Relaxed structures: GeSi6

The amount of Ga in GeSi6 was varied, by putting it in place of one Si atom (site 1 of 3) in cells of 70, 28 and 14 atoms. In each cell the atoms and the lattice relaxed.

GeSi6 (I41/amd), relaxed in r2SCAN+rVV10 (our DFT code):
{"group": "I4_1/amd", "origin": 2, "cell": {"a": 3.866, "c": 38.174}, "sites": [["Ge", "4b", 0, 0.25, 0.375], ["Si", "8e", 0, 0.25, 0.0884], ["Si", "8e", 0, 0.25, 0.2323], ["Si", "8e", 0, 0.25, 0.8031]]}

GeSi6 (I41/amd), relaxed in LDA (CP2K):
{"group": "I4_1/amd", "origin": 2, "cell": {"a": 3.833, "c": 37.822}, "sites": [["Ge", "4b", 0, 0.25, 0.375], ["Si", "8e", 0, 0.25, 0.0884], ["Si", "8e", 0, 0.25, 0.2323], ["Si", "8e", 0, 0.25, 0.8032]]}

Ga substituting for Si (site 1 of 3) in GeSi6 (I41/amd), 1.67% Ga, relaxed in r2SCAN (our DFT code):
70
Lattice="-7.7447 3.872 0 -3.8731 -7.7455 0 1.9358 -5.8087 19.1613" pbc="T T T"
Ge -7.741 -3.859 0.001
Ge -7.745 -0.001 0.007
Ge -7.749 3.858 0.001
Si -9.682 -3.873 1.408
Si -5.808 -3.852 1.398
Si -1.942 -3.891 1.41
Si -5.803 0.018 1.41
Si -1.938 -0.021 1.398
Si -5.8 -1.925 2.741
Si -1.945 -1.948 2.741
Ga -5.809 -5.809 2.759
Si -9.671 -1.946 2.771
Si -5.819 1.945 2.771
Si -7.769 -5.809 4.127
Si -3.849 -5.809 4.127
Si -7.728 -1.942 4.108
Si -3.873 -1.937 4.11
Si -0.017 -1.931 4.108
Si -3.861 -7.74 5.473
Si -7.758 -3.878 5.473
Si -3.859 -3.876 5.469
Si -7.745 -0.001 5.463
Si -3.886 0.003 5.469
Si -5.81 -7.743 6.816
Si -9.682 -3.873 6.841
Si -5.808 -3.876 6.816
Si -1.932 -3.863 6.832
Si -5.814 -0.01 6.832
Si -9.677 -5.815 8.179
Si -5.809 -5.809 8.169
Si -1.942 -5.804 8.179
Si -5.815 -1.945 8.176
Si -1.93 -1.928 8.176
Ge -3.869 -9.679 9.583
Ge -7.741 -5.813 9.581
Ge -3.878 -5.806 9.581
Ge -7.749 -1.94 9.583
Ge -3.873 -1.937 9.576
Si -7.743 -7.748 10.984
Si -3.872 -7.742 10.985
Si -7.746 -3.876 10.985
Si -3.875 -3.871 10.984
Si 0 -3.873 10.984
Si -9.68 -7.745 12.333
Si -5.808 -7.748 12.335
Si -1.937 -7.745 12.334
Si -5.81 -3.871 12.335
Si -1.938 -3.873 12.333
Si -5.811 -9.684 13.692
Si -1.94 -9.681 13.691
Si -5.809 -5.809 13.691
Si -1.934 -5.81 13.691
Si -5.807 -1.935 13.692
Si -3.876 -9.686 15.047
Si -7.748 -5.807 15.044
Si -3.871 -5.812 15.044
Si 0.003 -5.804 15.047
Si -3.873 -1.937 15.051
Si -3.873 -11.618 16.413
Si -7.753 -7.74 16.405
Si -3.878 -7.749 16.401
Si 0.004 -7.741 16.401
Si -3.865 -3.878 16.405
Si -1.937 -7.745 17.74
Si -1.939 -11.619 17.767
Si -5.818 -7.74 17.75
Si -5.801 -3.878 17.75
Si -1.934 -3.871 17.767
Ge -1.942 -9.668 19.158
Ge -1.932 -5.822 19.158

Ga substituting for Si (site 1 of 3) in GeSi6 (I41/amd), 1.67% Ga, relaxed in PBEsol (our DFT code):
70
Lattice="-7.7314 3.8654 0 -3.8665 -7.7324 0 1.9324 -5.7989 19.1292" pbc="T T T"
Ge -7.728 -3.851 0.001
Ge -7.732 -0.001 0.008
Ge -7.736 3.85 0.001
Si -9.665 -3.867 1.408
Si -1.939 -3.886 1.411
Si -5.798 -3.846 1.399
Si -5.793 0.02 1.411
Si -1.934 -0.02 1.399
Si -5.789 -1.92 2.737
Si -1.943 -1.946 2.737
Ga -5.799 -5.8 2.757
Si -9.654 -1.944 2.768
Si -5.81 1.943 2.768
Si -7.755 -5.799 4.12
Si -3.843 -5.8 4.12
Si -7.713 -1.939 4.101
Si -3.866 -1.933 4.104
Si -0.019 -1.928 4.101
Si -3.853 -7.728 5.463
Si -7.746 -3.871 5.463
Si -3.851 -3.869 5.46
Si -7.732 -0.001 5.452
Si -3.881 0.003 5.46
Si -5.801 -7.73 6.801
Si -9.665 -3.867 6.83
Si -5.798 -3.869 6.801
Si -1.927 -3.856 6.819
Si -5.805 -0.011 6.819
Si -9.659 -5.806 8.163
Si -5.799 -5.8 8.152
Si -1.939 -5.793 8.163
Si -5.806 -1.943 8.16
Si -1.926 -1.923 8.16
Ge -3.862 -9.662 9.567
Ge -7.726 -5.804 9.565
Ge -3.872 -5.795 9.565
Ge -7.736 -1.937 9.567
Ge -3.866 -1.933 9.559
Si -7.73 -7.735 10.968
Si -3.865 -7.729 10.969
Si -7.733 -3.87 10.969
Si -3.869 -3.864 10.968
Si 0 -3.866 10.968
Si -9.663 -7.732 12.314
Si -5.798 -7.735 12.317
Si -1.934 -7.732 12.315
Si -5.8 -3.864 12.317
Si -1.935 -3.867 12.314
Si -5.802 -9.668 13.67
Si -1.937 -9.664 13.668
Si -5.799 -5.8 13.669
Si -1.93 -5.8 13.668
Si -5.797 -1.931 13.67
Si -3.87 -9.671 15.022
Si -7.735 -5.797 15.018
Si -3.863 -5.802 15.018
Si 0.003 -5.793 15.022
Si -3.866 -1.933 15.027
Si -3.867 -11.598 16.385
Si -7.741 -7.726 16.376
Si -3.872 -7.737 16.371
Si 0.005 -7.728 16.371
Si -3.857 -3.873 16.376
Si -1.936 -11.6 17.736
Si -5.808 -7.726 17.718
Si -1.934 -7.732 17.706
Si -5.79 -3.873 17.718
Si -1.931 -3.865 17.736
Ge -1.939 -9.651 19.126
Ge -1.928 -5.814 19.126

Ga substituting for Si (site 1 of 3) in GeSi6 (I41/amd), 1.67% Ga, relaxed in r2SCAN+rVV10 (our DFT code):
70
Lattice="-7.7306 3.8651 0 -3.8657 -7.7312 0 1.9324 -5.7982 19.1257" pbc="T T T"
Ge -7.727 -3.852 0.001
Ge -7.731 0 0.006
Ge -7.735 3.851 0.001
Si -9.664 -3.866 1.404
Si -1.938 -3.884 1.407
Si -5.797 -3.846 1.394
Si -5.792 0.018 1.407
Si -1.934 -0.02 1.394
Si -5.789 -1.921 2.735
Si -1.941 -1.944 2.735
Ga -5.798 -5.799 2.754
Si -9.654 -1.942 2.765
Si -5.808 1.942 2.765
Si -7.754 -5.798 4.119
Si -3.843 -5.799 4.119
Si -7.714 -1.938 4.1
Si -3.865 -1.933 4.102
Si -0.017 -1.928 4.1
Si -3.853 -7.726 5.463
Si -7.744 -3.871 5.463
Si -3.852 -3.869 5.459
Si -7.731 0 5.453
Si -3.879 0.003 5.459
Si -5.799 -7.729 6.804
Si -9.664 -3.866 6.83
Si -5.797 -3.869 6.804
Si -1.928 -3.856 6.82
Si -5.803 -0.01 6.82
Si -9.659 -5.804 8.165
Si -5.798 -5.799 8.155
Si -1.938 -5.793 8.165
Si -5.804 -1.942 8.162
Si -1.926 -1.924 8.162
Ge -3.862 -9.661 9.566
Ge -7.726 -5.802 9.564
Ge -3.871 -5.795 9.564
Ge -7.735 -1.936 9.566
Ge -3.865 -1.933 9.558
Si -7.729 -7.734 10.963
Si -3.865 -7.728 10.964
Si -7.732 -3.869 10.964
Si -3.868 -3.863 10.963
Si 0 -3.866 10.963
Si -9.662 -7.731 12.31
Si -5.797 -7.733 12.312
Si -1.933 -7.731 12.311
Si -5.799 -3.864 12.312
Si -1.935 -3.866 12.31
Si -5.8 -9.666 13.667
Si -1.936 -9.663 13.665
Si -5.798 -5.799 13.665
Si -1.93 -5.799 13.665
Si -5.796 -1.931 13.667
Si -3.869 -9.669 15.02
Si -7.734 -5.796 15.017
Si -3.863 -5.801 15.017
Si 0.003 -5.793 15.02
Si -3.865 -1.933 15.024
Si -3.866 -11.597 16.383
Si -7.739 -7.726 16.375
Si -3.871 -7.735 16.371
Si 0.005 -7.727 16.371
Si -3.857 -3.871 16.375
Si -1.935 -11.598 17.734
Si -5.807 -7.726 17.718
Si -1.933 -7.731 17.707
Si -5.79 -3.871 17.718
Si -1.931 -3.864 17.734
Ge -1.938 -9.651 19.122
Ge -1.928 -5.812 19.122

Ga substituting for Si (site 1 of 3) in GeSi6 (I41/amd), 1.67% Ga, relaxed in HSE06 (our DFT code):
70
Lattice="-7.7397 3.8742 0 -3.87 -7.7487 0 1.9348 -5.8115 19.153" pbc="T T T"
Ge -7.74 0 0.003
Si -9.675 -3.874 1.41
Si -1.941 -3.895 1.412
Si -5.804 -3.847 1.397
Si -5.799 0.02 1.412
Si -1.936 -0.028 1.397
Si -1.944 -1.953 2.738
Si -5.796 -1.922 2.738
Ga -5.805 -5.812 2.755
Si -9.664 -1.948 2.768
Si -5.815 1.947 2.768
Si -7.769 -5.811 4.134
Si -3.841 -5.812 4.134
Si -7.723 -1.942 4.108
Si -3.87 -1.937 4.11
Si -0.017 -1.932 4.108
Si -3.856 -7.745 5.471
Si -7.754 -3.878 5.471
Si -3.855 -3.876 5.467
Si -7.74 0 5.459
Si -3.885 0.002 5.467
Si -5.806 -7.746 6.814
Si -9.675 -3.874 6.841
Si -5.804 -3.877 6.814
Si -1.929 -3.864 6.83
Si -5.811 -0.011 6.83
Si -9.669 -5.818 8.174
Si -5.805 -5.812 8.163
Si -1.941 -5.806 8.174
Si -5.811 -1.946 8.172
Si -1.928 -1.928 8.172
Ge -3.866 -9.683 9.582
Ge -7.734 -5.815 9.58
Ge -3.875 -5.808 9.58
Ge -7.744 -1.94 9.582
Ge -3.87 -1.937 9.575
Si -7.737 -7.751 10.984
Si -3.869 -7.746 10.984
Si -7.741 -3.878 10.984
Si -3.872 -3.872 10.984
Si 0 -3.874 10.984
Si -5.804 -7.751 12.334
Si -9.673 -7.748 12.331
Si -1.935 -7.749 12.332
Si -5.806 -3.873 12.334
Si -1.937 -3.875 12.331
Si -5.807 -9.688 13.687
Si -1.938 -9.685 13.685
Si -5.805 -5.812 13.686
Si -1.932 -5.812 13.685
Si -5.803 -1.935 13.687
Si -3.873 -9.691 15.04
Si -7.743 -5.809 15.037
Si -3.867 -5.815 15.037
Si 0.003 -5.807 15.04
Si -3.87 -1.937 15.045
Si -3.87 -11.623 16.401
Si -3.876 -7.753 16.389
Si -7.749 -7.743 16.394
Si 0.005 -7.744 16.389
Si -3.861 -3.88 16.394
Si -5.814 -7.743 17.738
Si -1.935 -7.749 17.726
Si -5.796 -3.88 17.738
Si -1.938 -11.624 17.756
Si -1.932 -3.873 17.756
Ge -5.801 -9.67 19.149
Ge -1.94 -9.671 19.145
Ge -1.93 -5.826 19.145
Ge -5.808 -1.953 19.149

Ga substituting for Si (site 1 of 3) in GeSi6 (I41/amd), 1.67% Ga, relaxed in LDA (CP2K):
70
Lattice="-7.6638 3.8317 0 -3.8324 -7.6645 0 1.9157 -5.7481 18.9601" pbc="T T T"
Ge -7.66 -3.817 0
Ge -7.664 0 0.007
Ge -7.668 3.816 0
Si -1.922 -3.851 1.393
Si -9.58 -3.833 1.39
Si -5.747 -3.813 1.38
Si -5.742 0.018 1.393
Si -1.917 -0.02 1.38
Ga -5.748 -5.749 2.731
Si -9.57 -1.926 2.741
Si -5.739 -1.904 2.71
Si -1.925 -1.928 2.71
Si -5.758 1.925 2.741
Si -7.687 -5.748 4.083
Si -3.809 -5.749 4.083
Si -7.646 -1.922 4.064
Si -3.832 -1.916 4.067
Si -0.018 -1.911 4.064
Si -3.819 -7.66 5.416
Si -7.678 -3.837 5.416
Si -3.817 -3.835 5.413
Si -7.664 0 5.405
Si -3.847 0.003 5.413
Si -5.75 -7.662 6.745
Si -5.747 -3.835 6.745
Si -9.58 -3.833 6.772
Si -1.911 -3.822 6.762
Si -5.754 -0.01 6.762
Si -9.575 -5.754 8.097
Si -5.748 -5.749 8.085
Si -1.922 -5.743 8.097
Si -5.755 -1.926 8.093
Si -1.909 -1.907 8.093
Ge -3.828 -9.577 9.483
Ge -7.659 -5.752 9.481
Ge -3.838 -5.745 9.481
Ge -7.668 -1.92 9.483
Ge -3.832 -1.916 9.475
Si -7.662 -7.667 10.866
Si -3.831 -7.661 10.868
Si -7.665 -3.836 10.868
Si -3.835 -3.83 10.866
Si 0 -3.832 10.867
Si -9.579 -7.664 12.203
Si -5.747 -7.667 12.205
Si -1.916 -7.664 12.204
Si -5.749 -3.83 12.205
Si -1.918 -3.833 12.203
Si -5.751 -9.583 13.548
Si -1.92 -9.58 13.547
Si -5.748 -5.749 13.547
Si -1.913 -5.749 13.547
Si -5.746 -1.914 13.548
Si -3.836 -9.586 14.89
Si -3.83 -5.751 14.886
Si -7.667 -5.746 14.886
Si 0.003 -5.743 14.89
Si -3.832 -1.916 14.894
Si -3.833 -11.497 16.242
Si -7.673 -7.659 16.234
Si -3.838 -7.669 16.229
Si 0.005 -7.66 16.229
Si -3.824 -3.838 16.234
Si -1.919 -11.498 17.583
Si -5.757 -7.659 17.566
Si -1.916 -7.664 17.554
Si -5.74 -3.838 17.566
Si -1.914 -3.831 17.583
Ge -1.922 -9.566 18.956
Ge -1.911 -5.763 18.956

Ga substituting for Si (site 1 of 3) in GeSi6 (I41/amd), 4.17% Ga, relaxed in r2SCAN (our DFT code):
28
Lattice="3.8684 3.8687 0 3.8657 -3.866 0 1.9342 1.9344 -19.2758" pbc="T T T"
Si 7.735 1.918 -17.887
Si 3.868 1.953 -17.887
Ga 3.867 0.001 -16.498
Si 3.868 3.869 -16.502
Si 5.822 0.002 -15.106
Si 5.78 3.869 -15.106
Si 1.934 1.934 -13.753
Si 5.801 1.936 -13.753
Si 3.868 1.919 -12.384
Si 7.735 1.952 -12.384
Si 3.867 0.001 -11.02
Si 3.868 3.869 -11.048
Ge 5.807 0.001 -9.625
Ge 5.796 3.87 -9.625
Si 1.934 1.934 -8.218
Si 5.801 1.936 -8.222
Si 3.864 -1.93 -6.869
Si 3.87 1.933 -6.869
Si 3.867 0.001 -5.508
Si 3.868 3.869 -5.512
Si 1.933 0.006 -4.154
Si 5.801 -0.003 -4.154
Si 1.934 1.934 -2.779
Si 5.801 1.936 -2.805
Si 3.852 -1.932 -1.441
Si 3.882 1.935 -1.441
Ge 3.867 0.001 -0.019
Ge 3.868 3.869 -0.018

Ga substituting for Si (site 1 of 3) in GeSi6 (I41/amd), 4.17% Ga, relaxed in PBEsol (our DFT code):
28
Lattice="3.861 3.8613 0 3.8588 -3.8592 0 1.9305 1.9307 -19.2437" pbc="T T T"
Si 3.86 1.948 -17.852
Si 7.72 1.915 -17.852
Ga 3.86 0.001 -16.468
Si 3.861 3.861 -16.474
Si 5.811 0.002 -15.082
Si 5.77 3.862 -15.082
Si 1.93 1.931 -13.732
Si 5.79 1.932 -13.732
Si 3.861 1.913 -12.366
Si 7.72 1.95 -12.366
Si 3.86 0.001 -11.002
Si 3.861 3.861 -11.036
Ge 5.798 0 -9.609
Ge 5.783 3.863 -9.609
Si 1.93 1.931 -8.202
Si 5.79 1.932 -8.207
Si 3.857 -1.926 -6.856
Si 3.863 1.928 -6.856
Si 3.86 0.001 -5.498
Si 3.861 3.861 -5.503
Si 1.929 0.008 -4.147
Si 5.791 -0.005 -4.147
Si 1.93 1.931 -2.773
Si 5.79 1.932 -2.804
Si 3.844 -1.929 -1.44
Si 3.876 1.931 -1.44
Ge 3.86 0.001 -0.017
Ge 3.861 3.861 -0.017

Ga substituting for Si (site 1 of 3) in GeSi6 (I41/amd), 4.17% Ga, relaxed in r2SCAN+rVV10 (our DFT code):
28
Lattice="3.8593 3.8597 0 3.8596 -3.8599 0 1.9297 1.9298 -19.2418" pbc="T T T"
Si 3.859 1.947 -17.855
Si 7.719 1.912 -17.855
Ga 3.859 0 -16.469
Si 3.859 3.86 -16.474
Si 5.81 0 -15.08
Si 5.768 3.86 -15.08
Si 1.93 1.93 -13.729
Si 5.789 1.93 -13.73
Si 3.86 1.914 -12.362
Si 7.719 1.946 -12.362
Si 3.859 0 -11
Si 3.859 3.86 -11.029
Ge 5.796 -0.001 -9.608
Ge 5.782 3.861 -9.608
Si 1.93 1.93 -8.204
Si 5.789 1.93 -8.208
Si 3.857 -1.928 -6.857
Si 3.862 1.927 -6.857
Si 3.859 0 -5.498
Si 3.859 3.86 -5.503
Si 1.929 0.006 -4.146
Si 5.79 -0.006 -4.146
Si 1.93 1.93 -2.773
Si 5.789 1.93 -2.799
Si 3.845 -1.93 -1.437
Si 3.874 1.929 -1.437
Ge 3.859 0 -0.017
Ge 3.859 3.86 -0.018

Ga substituting for Si (site 1 of 3) in GeSi6 (I41/amd), 4.17% Ga, relaxed in HSE06 (our DFT code):
28
Lattice="3.8635 3.8732 0 3.8639 -3.8736 0 1.9318 1.9366 -19.2645" pbc="T T T"
Si 7.728 1.913 -17.879
Si 3.863 1.96 -17.879
Ga 3.864 0 -16.502
Si 3.864 3.873 -16.505
Si 5.826 0 -15.084
Si 5.765 3.873 -15.084
Si 1.932 1.937 -13.741
Si 5.795 1.936 -13.742
Si 3.864 1.92 -12.372
Si 7.727 1.953 -12.372
Si 3.864 0 -11.012
Si 3.864 3.873 -11.043
Ge 5.803 -0.001 -9.615
Ge 5.788 3.874 -9.615
Si 1.932 1.937 -8.209
Si 5.795 1.936 -8.213
Si 3.862 -1.935 -6.861
Si 3.866 1.934 -6.861
Si 3.864 0 -5.504
Si 3.864 3.873 -5.508
Si 1.931 0.006 -4.152
Si 5.796 -0.006 -4.152
Si 1.932 1.937 -2.781
Si 5.795 1.936 -2.808
Si 3.849 -1.937 -1.446
Si 3.879 1.936 -1.446
Ge 3.864 0 -0.027
Ge 3.864 3.873 -0.027

Ga substituting for Si (site 1 of 3) in GeSi6 (I41/amd), 4.17% Ga, relaxed in LDA (CP2K):
28
Lattice="3.8264 3.8268 0 3.8264 -3.8268 0 1.9132 1.9134 -19.0742" pbc="T T T"
Si 3.826 1.93 -17.702
Si 7.653 1.897 -17.702
Ga 3.826 0 -16.325
Si 3.826 3.827 -16.332
Si 5.761 0 -14.949
Si 5.718 3.827 -14.949
Si 1.913 1.913 -13.609
Si 5.74 1.913 -13.609
Si 3.827 1.896 -12.253
Si 7.652 1.931 -12.253
Si 3.826 0 -10.9
Si 3.826 3.827 -10.932
Ge 5.747 -0.001 -9.524
Ge 5.732 3.828 -9.524
Si 1.913 1.913 -8.134
Si 5.74 1.913 -8.139
Si 3.824 -1.911 -6.798
Si 3.829 1.911 -6.798
Si 3.826 0 -5.45
Si 3.826 3.827 -5.455
Si 1.912 0.006 -4.11
Si 5.741 -0.006 -4.11
Si 5.74 1.913 -2.776
Si 1.913 1.913 -2.748
Si 3.811 -1.913 -1.423
Si 3.841 1.913 -1.423
Ge 3.826 0 -0.019
Ge 3.826 3.827 -0.019

Ga substituting for Si (site 1 of 3) in GeSi6 (I41/amd), 8.33% Ga, relaxed in r2SCAN (our DFT code):
14
Lattice="0 -3.862 0 -3.8622 0 0 1.9311 -1.931 -19.4542" pbc="T T T"
Si 0 -1.931 -18.145
Ga 0 -3.862 -16.649
Si -1.931 -3.862 -15.154
Si -1.931 -1.931 -13.811
Si 0 -1.931 -12.441
Si 0 -3.862 -11.095
Ge -1.931 -3.862 -9.687
Si -1.931 -1.931 -8.283
Si 0 -1.931 -6.932
Si 0 -3.862 -5.574
Si -1.931 -3.862 -4.219
Si -1.931 -1.931 -2.86
Si 0 -1.931 -1.513
Ge 0 -3.862 -0.088

Ga substituting for Si (site 1 of 3) in GeSi6 (I41/amd), 8.33% Ga, relaxed in PBEsol (our DFT code):
14
Lattice="0 -3.8556 0 -3.8554 0 0 1.9277 -1.9278 -19.4117" pbc="T T T"
Si 0 -1.928 -18.096
Ga 0 -3.856 -16.612
Si -1.928 -3.856 -15.126
Si -1.928 -1.928 -13.785
Si 0 -1.928 -12.418
Si 0 -3.856 -11.075
Ge -1.928 -3.856 -9.667
Si -1.928 -1.928 -8.264
Si 0 -1.928 -6.915
Si 0 -3.856 -5.561
Si -1.928 -3.856 -4.209
Si -1.928 -1.928 -2.854
Si 0 -1.928 -1.509
Ge 0 -3.856 -0.085

Ga substituting for Si (site 1 of 3) in GeSi6 (I41/amd), 8.33% Ga, relaxed in r2SCAN+rVV10 (our DFT code):
14
Lattice="0 -3.8542 0 -3.8543 0 0 1.9272 -1.9271 -19.4156" pbc="T T T"
Si 0 -1.927 -18.107
Ga 0 -3.854 -16.616
Si -1.927 -3.854 -15.127
Si -1.927 -1.927 -13.786
Si 0 -1.927 -12.418
Si 0 -3.854 -11.074
Ge -1.927 -3.854 -9.669
Si -1.927 -1.927 -8.268
Si 0 -1.927 -6.919
Si 0 -3.854 -5.563
Si -1.927 -3.854 -4.209
Si -1.927 -1.927 -2.852
Si 0 -1.927 -1.507
Ge 0 -3.854 -0.086

Ga substituting for Si (site 1 of 3) in GeSi6 (I41/amd), 8.33% Ga, relaxed in HSE06 (our DFT code):
14
Lattice="0 -3.8544 0 -3.8676 0 0 1.9338 -1.9272 -19.4963" pbc="T T T"
Si 0 -1.927 -18.212
Ga 0 -3.854 -16.651
Si -1.934 -3.854 -15.164
Si -1.934 -1.927 -13.823
Si 0 -1.927 -12.459
Si 0 -3.854 -11.112
Ge -1.934 -3.854 -9.705
Si -1.934 -1.927 -8.296
Si 0 -1.927 -6.948
Si 0 -3.854 -5.59
Si -1.934 -3.854 -4.239
Si -1.934 -1.927 -2.881
Si 0 -1.927 -1.538
Ge 0 -3.854 -0.109

Ga substituting for Si (site 1 of 3) in GeSi6 (I41/amd), 8.33% Ga, relaxed in LDA (CP2K):
14
Lattice="0 -3.8221 0 -3.821 0 0 1.9105 -1.911 -19.2421" pbc="T T T"
Si 0 -1.911 -17.944
Ga 0 -3.822 -16.469
Si -1.911 -3.822 -14.994
Si -1.911 -1.911 -13.662
Si 0 -1.911 -12.306
Si 0 -3.822 -10.973
Ge -1.911 -3.822 -9.583
Si -1.911 -1.911 -8.196
Si 0 -1.911 -6.858
Si 0 -3.822 -5.513
Si -1.911 -3.822 -4.172
Si -1.911 -1.911 -2.827
Si 0 -1.911 -1.492
Ge 0 -3.822 -0.086
